Relaxed structures: Mo

Films of Mo with (110) faces were cut to different thicknesses. Each has the bulk's composition, and bare surfaces. The in-plane lattice was held at the bulk's, and all atoms relaxed.

The (110) surface of Mo (Im-3m), 4.5 Å film, relaxed in r2SCAN:
2
Lattice="2.7277 0 0 -0.9092 2.5717 0 0 0 15.2271" pbc="T T F"
Mo 0.909 1.286 6.613
Mo 0 0 8.614

The (110) surface of Mo (Im-3m), 6.7 Å film, relaxed in r2SCAN:
3
Lattice="2.7277 0 0 -0.9092 2.5717 0 0 0 17.4543" pbc="T T F"
Mo 0.909 1.286 6.582
Mo 0 0 8.727
Mo 0.909 1.286 10.873

The (110) surface of Mo (Im-3m), 8.9 Å film, relaxed in r2SCAN:
4
Lattice="2.7277 0 0 -0.9092 2.5717 0 0 0 19.6814" pbc="T T F"
Mo 0.909 1.286 6.586
Mo 0 0 8.718
Mo 0.909 1.286 10.963
Mo 0 0 13.096
